Relaxed structures: Ge5Si

In Ge5Si, one Si atom in 8 was replaced by B, C or Ga. All runs used one cell of 48 atoms, in which the atoms and the lattice relaxed.

Ge5Si (P2/m), relaxed in r2SCAN+D3(BJ):
{"group": "P2/m", "cell": {"a": 6.86, "b": 3.963, "c": 9.714, "beta": 90.17}, "sites": [["Ge", "2m", 0.0034, 0, 0.874], ["Ge", "2m", 0.3344, 0, 0.546], ["Ge", "2n", 0.1675, 0.5, 0.2096], ["Ge", "2n", 0.1676, 0.5, 0.4603], ["Ge", "2n", 0.4964, 0.5, 0.874], ["Si", "2m", 0.3338, 0, 0.7927]]}

Ge5Si (P2/m), relaxed in HSE06:
{"group": "P2/m", "cell": {"a": 6.907, "b": 3.988, "c": 9.768, "beta": 90.02}, "sites": [["Ge", "2m", 0.0035, 0, 0.1262], ["Ge", "2m", 0.3343, 0, 0.454], ["Ge", "2n", 0.1674, 0.5, 0.7904], ["Ge", "2n", 0.1677, 0.5, 0.5395], ["Ge", "2n", 0.4964, 0.5, 0.1261], ["Si", "2m", 0.334, 0, 0.2071]]}

B substituting for Si in Ge5Si (P2/m), 1 in 8, relaxed in r2SCAN:
48
Lattice="-6.8522 7.9097 -0.0023 -6.8522 -7.9097 -0.0023 6.8555 0 9.6944" pbc="T T T"
Ge -6.866 -3.966 1.23
Ge -10.247 -1.976 1.217
Ge -3.413 -1.955 1.155
Ge -6.861 0 1.167
Ge -0.026 0 1.217
Ge -10.247 1.976 1.217
Ge -3.413 1.955 1.155
Ge -6.866 3.966 1.23
Si -2.299 -3.932 1.98
Ge -5.703 -1.969 2.023
Si -9.132 0 2.009
Si -2.299 0 2.004
Ge -5.703 1.969 2.023
Si -2.299 3.932 1.98
Ge -5.696 -5.949 2.059
Ge -5.696 5.949 2.059
Ge -2.294 -3.948 4.387
Ge -9.191 0 4.427
Ge -2.278 0 4.404
Ge -2.294 3.948 4.387
Ge -5.704 -1.979 4.458
Ge 1.179 -1.929 4.509
Ge 1.179 1.929 4.509
Ge -5.704 1.979 4.458
Ge -8.009 -1.973 5.225
Ge -1.138 -1.984 5.242
Ge -8.009 1.973 5.225
Ge -1.138 1.984 5.242
Ge -4.57 -3.959 5.295
Ge -4.557 0 5.291
Ge -4.57 3.959 5.295
Ge 2.295 0 5.547
Ge -1.214 -5.95 7.667
Si -4.549 -4 7.694
Ge -1.085 -1.942 7.681
Si -4.553 0 7.688
B 2.289 0 7.688
Ge -1.085 1.942 7.681
Si -4.549 4 7.694
Ge -1.214 5.95 7.667
Ge 3.272 -1.776 8.384
Ge 0.262 0 8.392
Ge 3.272 1.776 8.384
Ge 0.011 -3.982 8.465
Ge -3.419 -1.991 8.463
Ge -6.835 0 8.451
Ge -3.419 1.991 8.463
Ge 0.011 3.982 8.465

B substituting for Si in Ge5Si (P2/m), 1 in 8, relaxed in PBEsol:
48
Lattice="-6.846 7.9049 0 -6.846 -7.9049 0 6.846 0 9.687" pbc="T T T"
Ge -3.41 -1.953 1.149
Ge -3.41 1.953 1.149
Ge -6.859 -3.963 1.234
Ge -10.238 -1.975 1.22
Ge -6.857 0 1.164
Ge -0.029 0 1.214
Ge -10.238 1.975 1.22
Ge -6.859 3.963 1.234
Si -2.299 -3.928 1.976
Ge -5.697 -1.966 2.024
Si -9.124 0 2.012
Si -2.298 0 2.003
Ge -5.697 1.966 2.024
Si -2.299 3.928 1.976
Ge -5.691 -5.947 2.063
Ge -5.691 5.947 2.063
Ge -2.295 -3.945 4.382
Ge -9.191 0 4.427
Ge -2.276 0 4.4
Ge -2.295 3.945 4.382
Ge -5.7 -1.977 4.458
Ge 1.18 -1.923 4.51
Ge 1.18 1.923 4.51
Ge -5.7 1.977 4.458
Ge -8.005 -1.971 5.223
Ge -1.138 -1.984 5.24
Ge -8.005 1.971 5.223
Ge -1.138 1.984 5.24
Ge -4.568 -3.957 5.297
Ge -4.552 0 5.292
Ge -4.568 3.957 5.297
Ge 2.292 0 5.558
Ge -1.222 -5.945 7.663
Si -4.545 -4 7.695
Ge -1.083 -1.937 7.68
Si -4.551 0 7.687
B 2.284 0 7.684
Ge -1.083 1.937 7.68
Si -4.545 4 7.695
Ge -1.222 5.945 7.663
Ge 3.259 -1.767 8.375
Ge -6.833 0 8.446
Ge 0.271 0 8.385
Ge 3.259 1.767 8.375
Ge 0.009 -3.981 8.461
Ge -3.417 -1.991 8.46
Ge -3.417 1.991 8.46
Ge 0.009 3.981 8.461

B substituting for Si in Ge5Si (P2/m), 1 in 8, relaxed in r2SCAN+D3(BJ):
48
Lattice="-6.8236 7.8772 -0.0024 -6.8236 -7.8772 -0.0024 6.8269 0 9.6543" pbc="T T T"
Ge -3.399 -1.947 1.149
Ge -3.399 1.947 1.149
Ge -6.837 -3.949 1.225
Ge -10.204 -1.968 1.212
Ge -6.833 0 1.162
Ge -0.026 0 1.211
Ge -10.204 1.968 1.212
Ge -6.837 3.949 1.225
Si -2.29 -3.916 1.972
Ge -5.679 -1.961 2.014
Si -9.094 0 2
Si -2.29 0 1.995
Ge -5.679 1.961 2.014
Si -2.29 3.916 1.972
Ge -5.672 -5.925 2.05
Ge -5.672 5.925 2.05
Ge -2.285 -3.931 4.369
Ge -5.68 -1.97 4.439
Ge -9.153 0 4.409
Ge -2.268 0 4.386
Ge -5.68 1.97 4.439
Ge -2.285 3.931 4.369
Ge 1.175 -1.921 4.49
Ge 1.175 1.921 4.49
Ge -7.976 -1.965 5.203
Ge -1.133 -1.976 5.221
Ge -7.976 1.965 5.203
Ge -1.133 1.976 5.221
Ge -4.55 -3.942 5.273
Ge -4.538 0 5.269
Ge -4.55 3.942 5.273
Ge 2.285 0 5.523
Ge -1.209 -5.924 7.636
Ge -1.209 5.924 7.636
Si -4.53 -3.983 7.663
Ge -1.081 -1.933 7.65
Si -4.534 0 7.657
B 2.28 0 7.657
Ge -1.081 1.933 7.65
Si -4.53 3.983 7.663
Ge 3.259 -1.77 8.35
Ge 3.259 1.77 8.35
Ge 0.012 -3.966 8.431
Ge -3.405 -1.983 8.428
Ge -6.808 0 8.415
Ge 0.26 0 8.357
Ge -3.405 1.983 8.428
Ge 0.012 3.966 8.431

B substituting for Si in Ge5Si (P2/m), 1 in 8, relaxed in HSE06:
48
Lattice="-6.866 7.9267 -0.0022 -6.866 -7.9267 -0.0022 6.8691 0 9.715" pbc="T T T"
Ge -6.881 -3.974 1.233
Ge -10.268 -1.98 1.219
Ge -3.421 -1.958 1.156
Ge -6.876 0 1.168
Ge -0.028 0 1.219
Ge -10.268 1.98 1.219
Ge -3.421 1.958 1.156
Ge -6.881 3.974 1.233
Si -2.303 -3.94 1.983
Ge -5.712 -1.973 2.029
Si -9.148 0 2.013
Si -2.303 0 2.008
Ge -5.712 1.973 2.029
Si -2.303 3.94 1.983
Ge -5.705 -5.962 2.064
Ge -5.705 5.962 2.064
Ge -2.301 -3.956 4.394
Ge -9.213 0 4.435
Ge -2.285 0 4.411
Ge -2.301 3.956 4.394
Ge -5.717 -1.983 4.468
Ge 1.181 -1.932 4.519
Ge 1.181 1.932 4.519
Ge -5.717 1.983 4.468
Ge -8.025 -1.977 5.237
Ge -8.025 1.977 5.237
Ge -4.577 -3.967 5.309
Ge -1.139 -1.988 5.253
Ge -4.565 0 5.305
Ge -1.139 1.988 5.253
Ge -4.577 3.967 5.309
Ge 2.302 0 5.565
Ge -1.221 -5.962 7.684
Si -4.559 -4.009 7.712
Ge -1.089 -1.945 7.697
Si -4.564 0 7.705
B 2.292 0 7.703
Ge -1.089 1.945 7.697
Si -4.559 4.009 7.712
Ge -1.221 5.962 7.684
Ge 3.277 -1.777 8.402
Ge 0.269 0 8.409
Ge 3.277 1.777 8.402
Ge 0.013 -3.991 8.483
Ge -3.424 -1.996 8.482
Ge -6.848 0 8.469
Ge -3.424 1.996 8.482
Ge 0.013 3.991 8.483

C substituting for Si in Ge5Si (P2/m), 1 in 8, relaxed in r2SCAN:
48
Lattice="-6.8384 7.8997 0.0113 -6.8384 -7.8997 0.0113 6.8223 0 9.6737" pbc="T T T"
Ge -10.226 -1.975 1.238
Ge -3.427 -1.926 1.159
Ge -6.828 0 1.187
Ge -0.028 0 1.218
Ge -3.427 1.926 1.159
Ge -10.226 1.975 1.238
Ge -6.853 -3.976 1.257
Ge -6.853 3.976 1.257
Si -2.3 -3.917 1.966
Ge -5.698 -1.974 2.041
Si -9.118 0 2.022
Si -2.289 0 2.019
Ge -5.698 1.974 2.041
Si -2.3 3.917 1.966
Ge -5.674 -5.958 2.088
Ge -5.674 5.958 2.088
Ge -2.31 -3.937 4.371
Ge -2.285 0 4.414
Ge -2.31 3.937 4.371
Ge -5.703 -1.972 4.466
Ge 1.16 -1.937 4.533
Ge -9.174 0 4.459
Ge 1.16 1.937 4.533
Ge -5.703 1.972 4.466
Ge -8.002 -1.98 5.219
Ge -1.153 -1.987 5.237
Ge -8.002 1.98 5.219
Ge -1.153 1.987 5.237
Ge -4.567 -3.944 5.295
Ge -4.557 0 5.296
Ge -4.567 3.944 5.295
Ge 2.273 0 5.579
Ge -1.239 -5.969 7.638
Ge -1.239 5.969 7.638
Si -4.576 -3.995 7.681
Ge -1.07 -1.958 7.665
Si -4.55 0 7.684
C 2.261 0 7.674
Ge -1.07 1.958 7.665
Si -4.576 3.995 7.681
Ge 3.227 -1.737 8.361
Ge 0.281 0 8.374
Ge 3.227 1.737 8.361
Ge -0.016 -4.005 8.476
Ge -3.405 -1.989 8.472
Ge -6.826 0 8.46
Ge -3.405 1.989 8.472
Ge -0.016 4.005 8.476

C substituting for Si in Ge5Si (P2/m), 1 in 8, relaxed in PBEsol:
48
Lattice="-6.8296 7.8972 0.0173 -6.8296 -7.8972 0.0173 6.805 0 9.6626" pbc="T T T"
Ge -10.213 -1.974 1.246
Ge -3.423 -1.924 1.156
Ge -6.823 0 1.187
Ge -0.031 0 1.214
Ge -3.423 1.924 1.156
Ge -10.213 1.974 1.246
Ge -6.844 -3.976 1.267
Ge -6.844 3.976 1.267
Si -2.3 -3.913 1.962
Ge -5.692 -1.972 2.045
Si -9.109 0 2.029
Si -2.288 0 2.021
Ge -5.692 1.972 2.045
Si -2.3 3.913 1.962
Ge -5.666 -5.96 2.097
Ge -5.666 5.96 2.097
Ge -2.316 -3.934 4.365
Ge -2.286 0 4.414
Ge -2.316 3.934 4.365
Ge -5.701 -1.97 4.469
Ge 1.156 -1.932 4.535
Ge -9.177 0 4.463
Ge 1.156 1.932 4.535
Ge -5.701 1.97 4.469
Ge -8 -1.979 5.219
Ge -1.157 -1.989 5.236
Ge -8 1.979 5.219
Ge -1.157 1.989 5.236
Ge -4.567 -3.942 5.3
Ge -4.555 0 5.301
Ge -4.567 3.942 5.3
Ge 2.264 0 5.59
Ge -1.251 -5.967 7.632
Ge -1.251 5.967 7.632
Si -4.574 -3.996 7.684
Ge -1.068 -1.956 7.665
Si -4.548 0 7.686
C 2.253 0 7.669
Ge -1.068 1.956 7.665
Si -4.574 3.996 7.684
Ge 3.209 -1.729 8.349
Ge 3.209 1.729 8.349
Ge 0.287 0 8.365
Ge -0.021 -4.009 8.475
Ge -3.403 -1.99 8.469
Ge -6.824 0 8.457
Ge -3.403 1.99 8.469
Ge -0.021 4.009 8.475

C substituting for Si in Ge5Si (P2/m), 1 in 8, relaxed in r2SCAN+D3(BJ):
48
Lattice="-6.8104 7.8665 0.0108 -6.8104 -7.8665 0.0108 6.7951 0 9.6341" pbc="T T T"
Ge -10.183 -1.967 1.232
Ge -3.413 -1.918 1.152
Ge -6.801 0 1.18
Ge -0.028 0 1.212
Ge -3.413 1.918 1.152
Ge -10.183 1.967 1.232
Ge -6.824 -3.96 1.252
Ge -6.824 3.96 1.252
Si -2.291 -3.899 1.956
Ge -5.675 -1.966 2.032
Si -9.08 0 2.013
Si -2.28 0 2.01
Ge -5.675 1.966 2.032
Si -2.291 3.899 1.956
Ge -5.65 -5.934 2.079
Ge -5.65 5.934 2.079
Ge -2.301 -3.919 4.352
Ge -5.68 -1.963 4.447
Ge -9.138 0 4.439
Ge -2.275 0 4.396
Ge -5.68 1.963 4.447
Ge -2.301 3.919 4.352
Ge 1.156 -1.927 4.514
Ge 1.156 1.927 4.514
Ge -7.969 -1.972 5.197
Ge -1.148 -1.979 5.216
Ge -7.969 1.972 5.197
Ge -1.148 1.979 5.216
Ge -4.548 -3.927 5.273
Ge -4.538 0 5.274
Ge -4.548 3.927 5.273
Ge 2.265 0 5.556
Ge -1.235 -5.944 7.607
Ge -1.064 -1.949 7.635
C 2.252 0 7.642
Ge -1.064 1.949 7.635
Ge -1.235 5.944 7.607
Si -4.556 -3.978 7.65
Si -4.531 0 7.653
Si -4.556 3.978 7.65
Ge 3.214 -1.73 8.326
Ge 0.281 0 8.339
Ge 3.214 1.73 8.326
Ge -0.015 -3.989 8.442
Ge -3.39 -1.981 8.437
Ge -6.798 0 8.424
Ge -3.39 1.981 8.437
Ge -0.015 3.989 8.442

C substituting for Si in Ge5Si (P2/m), 1 in 8, relaxed in HSE06:
48
Lattice="-6.8559 7.9144 0.0001 -6.8559 -7.9144 0.0001 6.8557 0 9.6956" pbc="T T T"
Ge -6.868 -3.985 1.249
Ge -10.25 -1.979 1.223
Ge -3.435 -1.928 1.153
Ge -6.843 0 1.177
Ge -0.026 0 1.221
Ge -3.435 1.928 1.153
Ge -10.25 1.979 1.223
Ge -6.868 3.985 1.249
Si -2.304 -3.923 1.96
Ge -5.711 -1.979 2.034
Si -9.139 0 2.008
Si -2.294 0 2.015
Ge -5.711 1.979 2.034
Si -2.304 3.923 1.96
Ge -5.685 -5.97 2.082
Ge -5.685 5.97 2.082
Ge -2.309 -3.943 4.371
Ge -9.19 0 4.449
Ge -2.284 0 4.415
Ge -2.309 3.943 4.371
Ge -5.71 -1.976 4.464
Ge 1.172 -1.938 4.545
Ge 1.172 1.938 4.545
Ge -5.71 1.976 4.464
Ge -8.015 -1.985 5.21
Ge -1.148 -1.99 5.238
Ge -8.015 1.985 5.21
Ge -1.148 1.99 5.238
Ge -4.57 -3.951 5.294
Ge -4.561 0 5.294
Ge -4.57 3.951 5.294
Ge 2.289 0 5.598
Ge -1.232 -5.981 7.645
Ge -1.232 5.981 7.645
Si -4.574 -4.004 7.685
Ge -1.058 -1.961 7.672
Si -4.548 0 7.687
C 2.281 0 7.688
Ge -1.058 1.961 7.672
Si -4.574 4.004 7.685
Ge 3.245 -1.733 8.373
Ge 0.304 0 8.379
Ge 3.245 1.733 8.373
Ge -0.002 -4.013 8.485
Ge -3.399 -1.993 8.475
Ge -6.83 0 8.457
Ge -3.399 1.993 8.475
Ge -0.002 4.013 8.485

Ga substituting for Si in Ge5Si (P2/m), 1 in 8, relaxed in r2SCAN:
48
Lattice="-6.8984 7.9673 -0.0011 -6.8984 -7.9673 -0.0011 6.9 0 9.7579" pbc="T T T"
Ge -6.925 -3.971 1.216
Ge -10.324 -1.991 1.227
Ge -3.41 -2.01 1.227
Ge -6.929 0 1.22
Ge -0.022 0 1.229
Ge -10.324 1.991 1.227
Ge -3.41 2.01 1.227
Ge -6.925 3.971 1.216
Ge -5.754 -5.963 2.03
Si -2.299 -3.992 2.035
Ge -5.738 -1.987 2.038
Si -9.203 0 2.021
Si -2.311 0 2.014
Ge -5.738 1.987 2.038
Si -2.299 3.992 2.035
Ge -5.754 5.963 2.03
Ge -2.302 -3.991 4.44
Ge -9.213 0 4.426
Ge -2.3 0 4.427
Ge -2.302 3.991 4.44
Ge -5.74 -1.996 4.49
Ge 1.161 -1.984 4.474
Ge -5.74 1.996 4.49
Ge 1.161 1.984 4.474
Ge -4.592 -3.992 5.331
Ge -8.054 -1.984 5.278
Ge -1.153 -1.993 5.268
Ge -4.594 0 5.324
Ge 2.297 0 5.312
Ge -8.054 1.984 5.278
Ge -1.153 1.993 5.268
Ge -4.592 3.992 5.331
Ge -1.148 -5.955 7.73
Si -4.58 -3.99 7.744
Ge -1.172 -1.978 7.72
Si -4.598 0 7.739
Ga 2.321 0 7.747
Ge -1.172 1.978 7.72
Si -4.58 3.99 7.744
Ge -1.148 5.955 7.73
Ge 0.036 -3.963 8.515
Ge -3.492 -1.992 8.521
Ge 3.438 -2.007 8.534
Ge -6.884 0 8.52
Ge 0.009 0 8.52
Ge -3.492 1.992 8.521
Ge 3.438 2.007 8.534
Ge 0.036 3.963 8.515

Ga substituting for Si in Ge5Si (P2/m), 1 in 8, relaxed in PBEsol:
48
Lattice="-6.8938 7.9641 0.0013 -6.8938 -7.9641 0.0013 6.892 0 9.7518" pbc="T T T"
Ge -6.922 -3.968 1.216
Ge -10.317 -1.99 1.23
Ge -3.406 -2.01 1.228
Ge -6.926 0 1.221
Ge -0.023 0 1.229
Ge -10.317 1.99 1.23
Ge -3.406 2.01 1.228
Ge -6.922 3.968 1.216
Ge -5.751 -5.959 2.031
Si -2.297 -3.991 2.036
Ge -5.734 -1.985 2.04
Si -9.198 0 2.022
Si -2.311 0 2.012
Ge -5.734 1.985 2.04
Si -2.297 3.991 2.036
Ge -5.751 5.959 2.031
Ge -2.302 -3.991 4.438
Ge -9.21 0 4.425
Ge -2.301 0 4.423
Ge -2.302 3.991 4.438
Ge -5.737 -1.996 4.491
Ge 1.159 -1.983 4.472
Ge -5.737 1.996 4.491
Ge 1.159 1.983 4.472
Ge -4.59 -3.991 5.333
Ge -8.051 -1.982 5.279
Ge -1.155 -1.992 5.265
Ge -4.592 0 5.325
Ge 2.294 0 5.314
Ge -8.051 1.982 5.279
Ge -1.155 1.992 5.265
Ge -4.59 3.991 5.333
Ge -1.149 -5.952 7.728
Si -4.578 -3.989 7.744
Ge -1.176 -1.976 7.716
Si -4.598 0 7.738
Ga 2.317 0 7.744
Ge -1.176 1.976 7.716
Si -4.578 3.989 7.744
Ge -1.149 5.952 7.728
Ge 0.034 -3.959 8.51
Ge -3.495 -1.991 8.519
Ge 3.432 -2.005 8.529
Ge -6.882 0 8.519
Ge 0.008 0 8.515
Ge -3.495 1.991 8.519
Ge 3.432 2.005 8.529
Ge 0.034 3.959 8.51

Ga substituting for Si in Ge5Si (P2/m), 1 in 8, relaxed in r2SCAN+D3(BJ):
48
Lattice="-6.869 7.9344 -0.001 -6.869 -7.9344 -0.001 6.8704 0 9.7168" pbc="T T T"
Ge -6.896 -3.954 1.21
Ge -10.28 -1.983 1.222
Ge -3.395 -2.001 1.222
Ge -6.899 0 1.215
Ge -0.022 0 1.224
Ge -10.28 1.983 1.222
Ge -3.395 2.001 1.222
Ge -6.896 3.954 1.21
Ge -5.729 -5.938 2.021
Si -2.289 -3.975 2.027
Ge -5.714 -1.978 2.029
Si -9.164 0 2.013
Si -2.301 0 2.005
Ge -5.714 1.978 2.029
Si -2.289 3.975 2.027
Ge -5.729 5.938 2.021
Ge -2.292 -3.975 4.422
Ge -9.174 0 4.408
Ge -2.291 0 4.408
Ge -2.292 3.975 4.422
Ge -5.716 -1.988 4.471
Ge 1.156 -1.975 4.455
Ge -5.716 1.988 4.471
Ge 1.156 1.975 4.455
Ge -1.149 -1.984 5.246
Ge -1.149 1.984 5.246
Ge -4.573 -3.975 5.309
Ge -8.02 -1.975 5.256
Ge -4.574 0 5.301
Ge 2.287 0 5.292
Ge -8.02 1.975 5.256
Ge -4.573 3.975 5.309
Ge -1.143 -5.93 7.698
Si -4.56 -3.973 7.712
Ge -1.167 -1.97 7.687
Si -4.579 0 7.706
Ga 2.311 0 7.717
Ge -1.167 1.97 7.687
Si -4.56 3.973 7.712
Ge -1.143 5.93 7.698
Ge 0.035 -3.946 8.479
Ge -3.478 -1.983 8.485
Ge 3.423 -1.999 8.498
Ge -6.855 0 8.485
Ge 0.009 0 8.485
Ge -3.478 1.983 8.485
Ge 3.423 1.999 8.498
Ge 0.035 3.946 8.479

Ga substituting for Si in Ge5Si (P2/m), 1 in 8, relaxed in HSE06:
48
Lattice="-6.9149 7.988 -0.0022 -6.9149 -7.988 -0.0022 6.918 0 9.7815" pbc="T T T"
Ge -6.942 -3.981 1.219
Ge -10.349 -1.996 1.228
Ge -3.419 -2.015 1.231
Ge -6.952 0 1.221
Ge -0.025 0 1.232
Ge -10.349 1.996 1.228
Ge -3.419 2.015 1.231
Ge -6.942 3.981 1.219
Ge -5.766 -5.979 2.034
Si -2.305 -4.003 2.039
Ge -5.752 -1.99 2.043
Si -9.222 0 2.024
Si -2.315 0 2.018
Ge -5.752 1.99 2.043
Si -2.305 4.003 2.039
Ge -5.766 5.979 2.034
Ge -9.237 0 4.429
Ge -2.308 0 4.435
Ge -2.306 -4.001 4.45
Ge -5.755 -2.001 4.5
Ge 1.165 -1.989 4.484
Ge -5.755 2.001 4.5
Ge 1.165 1.989 4.484
Ge -2.306 4.001 4.45
Ge -4.602 -4.002 5.343
Ge -8.073 -1.988 5.288
Ge -1.154 -1.996 5.279
Ge -4.602 0 5.338
Ge 2.31 0 5.322
Ge -8.073 1.988 5.288
Ge -1.154 1.996 5.279
Ge -4.602 4.002 5.343
Ge -1.15 -5.971 7.747
Ge -1.175 -1.983 7.737
Ge -1.175 1.983 7.737
Ge -1.15 5.971 7.747
Si -4.588 -3.998 7.762
Si -4.609 0 7.756
Ga 2.324 0 7.76
Si -4.588 3.998 7.762
Ge 0.038 -3.972 8.534
Ge -3.498 -1.996 8.541
Ge -6.897 0 8.539
Ge 0.012 0 8.545
Ge -3.498 1.996 8.541
Ge 0.038 3.972 8.534
Ge 3.45 -2.016 8.556
Ge 3.45 2.016 8.556
